PbSnBiCl (R3m)

PbSnBiCl was modelled from PbSnAsCl (R3m; itself made from PbTe by substitution) by replacing As by Bi.

GPAW relaxed the cell in PBEsol, with GPAW's PBE PAW data sets, plane waves to 550 eV, Gaussian smearing of 0.1 eV. A copy was also relaxed with the machine-learned potential PET-MAD-S 1.6.

Computing times, on virtual CPUs of a shared server
Method | k-points | One run
PBEsol (GPAW) | 10×10×10 | 3.5 min on 4 CPUs
MS2 (VASP) | 10×10×10 | not given
PET-MAD-S 1.6 | n/a | under 1 s on 1 CPU
One run is the wall time to compute the 4-atom cell from scratch, at fixed geometry with those k-points, plus any analysis of its bands, orbitals and charges, which differs between methods.

Property | Method and value
Formation energy (eV/atom) | PBEsol gives −0.308, PET-MAD-S 1.6 gives −0.342
Volume per atom (Å³) | PBEsol gives 30.37, PET-MAD-S 1.6 gives 33.93
Bulk modulus (GPa) | PET-MAD-S 1.6 gives 21

It has no band gap in PBEsol.

At 0 K, PET-MAD-S 1.6 finds no imaginary vibration in a supercell of 32 atoms.

data_PbSnBiCl
_symmetry_space_group_name_H-M 'R3m'
_symmetry_Int_Tables_number 160
_cell_length_a 4.554
_cell_length_b 4.554
_cell_length_c 20.29
_cell_angle_alpha 90
_cell_angle_beta 90
_cell_angle_gamma 120
loop_
_atom_site_label
_atom_site_fract_x
_atom_site_fract_y
_atom_site_fract_z
Cl1 0 0 0.5021
Bi1 0 0 0.003
Sn1 0 0 0.7481
Pb1 0 0 0.2469